Relaxed structures: VPtSe2Te2

Sheets with different numbers of (100) layers were taken from layered VPtSe2Te2, stacked as in the bulk. Indices refer to the conventional cell of the ordered crystal (Cm). Each sheet stands free in vacuum, and its atoms and in-plane lattice relaxed.

A sheet of VPtSe2Te2 (Cm), 1 layer, spin-polarized, relaxed in PBE+D3(BJ) (GPAW):
6
Lattice="6.0955 0 0 0 3.6371 0 0 0 16.3401" pbc="T T F"
Se 1.945 0 6.485
Te 5.104 1.819 6.768
Pt 2.793 1.819 8.156
V 0.417 0 8.27
Te 4.098 0 9.581
Se 0.881 1.819 9.901

A sheet of VPtSe2Te2 (Cm), 2 layers, spin-polarized, relaxed in PBE+D3(BJ) (GPAW):
12
Lattice="6.1318 0 0 0 3.6561 0 0 0 22.0412" pbc="T T F"
Se 1.954 0 6.4
Te 5.143 1.828 6.684
Pt 2.816 1.828 8.059
V 0.428 0 8.186
Te 4.114 0 9.48
Se 0.918 1.828 9.774
Se 4.96 1.828 12.28
Te 2.021 0 12.597
Pt 5.818 0 13.945
V 3.434 1.828 14.069
Te 1.009 1.828 15.362
Se 3.913 0 15.69
